Hf2TiMoN4 (P2/m)

This crystal was derived from Hf2TiNbN4 (P2/m; itself made from TiN by substitution) by replacing Nb by Mo.

The geometry is from r2SCAN (500 eV cutoff) under symmetry constraints. Values from the hybrid HSE06, PBEsol and the machine-learned potential MACE-MPA-0 follow a separate relaxation.

Computing times, on virtual CPUs of a shared AMD EPYC server
Method | k-points | One run
r2SCAN | 8×13×8 | 2.1 min on 1 CPU
PBEsol | 8×13×8 | 69 s on 1 CPU
r2SCAN+SOC | 8×13×8 | 2.7 min on 2 CPUs
HSE03 | 7×11×7 | 52 s on 6 CPUs
HSE06 | 7×11×7 | 57 s on 6 CPUs
MACE-MPA-0 | n/a | under 1 s on 1 CPU
One run is the wall time to compute the 8-atom cell from scratch, at fixed geometry with those k-points, plus any analysis of its bands, orbitals and charges, which differs between methods.

A machine-learned potential finds that this structure, once disturbed, distorts and gains at least 8 meV per atom. HSE06 tends to make a metal's bands too wide and its moments too large, so a GGA is often nearer to measurement. The density of states is a broadened average over interpolated bands, and can be 20% or more from the value at the Fermi level itself.

The crystal is monoclinic (P2/m). Its primitive cell in extended XYZ format, in Å:
8
Lattice="5.4674 0 0.0064 0 3.1412 0 -1.8164 0 5.0007" pbc="T T T"
N -0.049 0 3.744
N 3.7 0 1.263
N 2.792 1.571 3.762
N 0.859 1.571 1.245
Ti 0 0 0
Mo 2.734 1.571 0.003
Hf 1.826 0 2.504
Hf -0.908 1.571 2.5

Property | r2SCAN | HSE06 | PBEsol | MACE-MPA-0
Formation energy (eV/atom) | −1.512 | −1.397 | −1.509 | −1.404
Volume per atom (Å³) | 10.74 | 10.63 | 10.51 | 10.88
Bulk modulus (GPa) | n/a | n/a | 297 | 246
Density of states at E_F (states/eV per atom) | 0.29 | 0.20 | 0.32 | n/a
Shear modulus (GPa) | n/a | n/a | 174 | 110
Debye temperature from elasticity (K) | n/a | n/a | 601 | 483
Highest phonon at Γ (cm⁻¹) | n/a | n/a | 593 | 522

It has no band gap in r2SCAN, and the states at the Fermi level are mainly Mo d and Ti d. It has none in HSE03 or HSE06 either.

At 0 K, PBEsol finds it unstable, with imaginary vibration at the zone centre (down to 147i cm⁻¹).